Relaxed structures: Mo2Ru2CN3

In Mo2Ru2CN3, every N atom was replaced by P or As. Each began in the structure of Mo2Ru2CN3, and the atoms and the lattice relaxed within its symmetry.

Mo2Ru2CP3 (P3m1), relaxed in PBE (Quantum ESPRESSO):
{"group": "P3m1", "cell": {"a": 3.216, "c": 11.851}, "sites": [["C", "1a", 0, 0, 0.8726], ["Mo", "1b", "1/3", "2/3", 0.5033], ["Mo", "1b", "1/3", "2/3", 0.985], ["P", "1a", 0, 0, 0.6422], ["P", "1c", "2/3", "1/3", 0.119], ["P", "1c", "2/3", "1/3", 0.3701], ["Ru", "1b", "1/3", "2/3", 0.247], ["Ru", "1b", "1/3", "2/3", 0.7608]]}

Mo2Ru2CAs3 (P3m1), relaxed in PBE (Quantum ESPRESSO):
{"group": "P3m1", "cell": {"a": 3.087, "c": 13.829}, "sites": [["As", "1a", 0, 0, 0.6475], ["As", "1c", "2/3", "1/3", 0.109], ["As", "1c", "2/3", "1/3", 0.374], ["C", "1a", 0, 0, 0.8761], ["Mo", "1b", "1/3", "2/3", 0.5104], ["Mo", "1b", "1/3", "2/3", 0.9671], ["Ru", "1b", "1/3", "2/3", 0.2393], ["Ru", "1b", "1/3", "2/3", 0.7766]]}
